Zr2TaSe2S3Te (Cm)

Zr2TaSe2S3Te was modelled from Zr2TaSe5Te (Cm; itself made from ZrSe2 by substitution) by replacing 60% of the Se by S in an ordered pattern.

We optimised the atoms and lattice with plane-wave r2SCAN+D3(BJ), keeping the symmetry. For comparison we relaxed it with the hybrid HSE06+D3(BJ).

Computing times, on virtual CPUs of a shared AMD EPYC server
Method | k-points | One run
r2SCAN+D3(BJ) | 9×5×9 | 4 min on 1 CPU
r2SCAN+rVV10 | 9×5×9 | 91 s on 4 CPUs
HSE06+D3(BJ) | 9×5×9 | 84 s on 12 CPUs
One run is the wall time to compute the 9-atom cell from scratch, at fixed geometry with those k-points, plus any analysis of its bands, orbitals and charges, which differs between methods.

The formation energy's elemental references include the S8 molecule. HSE06+D3(BJ): In tests on layered crystals, this functional made a layer's own lattice about 1% too small, and put the layers about 3% too close. HSE06+D3(BJ) tends to make a metal's bands too wide and its moments too large, so a GGA is often nearer to measurement. The density of states is a broadened average over interpolated bands, and can be 20% or more from the value at the Fermi level itself.

The crystal is monoclinic (Cm). Its primitive cell in JSON:
{"lattice_angstrom": [[0.0, 3.6407, 0.0], [-0.0476, 0.0, 6.2628], [9.4681, -1.8204, -0.0739]], "species": ["Se", "Se", "S", "S", "S", "Zr", "Zr", "Te", "Ta"], "fractional": [[0.5507, 0.2469, 0.1013], [0.4477, 0.7312, 0.8954], [0.1054, 0.7639, 0.2107], [0.8958, 0.2218, 0.7915], [0.7763, 0.7676, 0.5526], [0.6641, 0.9878, 0.3282], [0.3363, 0.9913, 0.6726], [0.2247, 0.2987, 0.4494], [0.9991, 0.991, 0.9983]]}

Property | Method and value
Formation energy (eV/atom) | r2SCAN+D3(BJ) gives −1.395, HSE06+D3(BJ) gives −1.370
Volume per atom (Å³) | r2SCAN+D3(BJ) gives 23.99, HSE06+D3(BJ) gives 22.09
Bulk modulus (GPa) | r2SCAN+D3(BJ) gives 34
Density of states within 0.4 eV of E_F (states/eV per atom) | r2SCAN+D3(BJ) gives 0.37, HSE06+D3(BJ) gives 0.29

It has no band gap in r2SCAN+D3(BJ), and the states at the Fermi level are mainly Ta d and Zr d. It has none in HSE06+D3(BJ) either.

At 0 K, rVV10 in a DFT program finds no imaginary vibration at the zone centre. Its r2SCAN+D3(BJ) energy of mixing from Zr2TaSe5Te and Zr2TaS5Te in the Cm structure is −5 meV/atom.